Relaxed structures: TaSiC2

In TaSiC2, one Si atom in 8 was replaced by Al, Fe or In. All runs used one cell of 32 atoms, in which the atoms and the lattice relaxed.

Fe substituting for Si in TaSiC2 (P63mc), 1 in 8, spin-polarized, relaxed in PBE (GPAW):
{"group": "P3m1", "cell": {"a": 6.481, "c": 10.991}, "sites": [["C", "1a", 0, 0, 0.0183], ["C", "1a", 0, 0, 0.5171], ["C", "1b", "1/3", "2/3", 0.7398], ["C", "1c", "2/3", "1/3", 0.2372], ["C", "3d", 0.1673, 0.3346, 0.2399], ["C", "3d", 0.353, 0.1765, 0.7394], ["C", "3d", 0.5005, 0.001, 0.5121], ["C", "3d", 0.5007, 0.0014, 0.0093], ["Fe", "1a", 0, 0, 0.7145], ["Si", "1a", 0, 0, 0.1902], ["Si", "3d", 0.0004, 0.5002, 0.1865], ["Si", "3d", 0.5013, 0.0026, 0.6881], ["Ta", "1b", "1/3", "2/3", 0.9348], ["Ta", "1c", "2/3", "1/3", 0.4334], ["Ta", "3d", 0.1644, 0.3287, 0.4372], ["Ta", "3d", 0.3254, 0.1627, 0.9283]]}
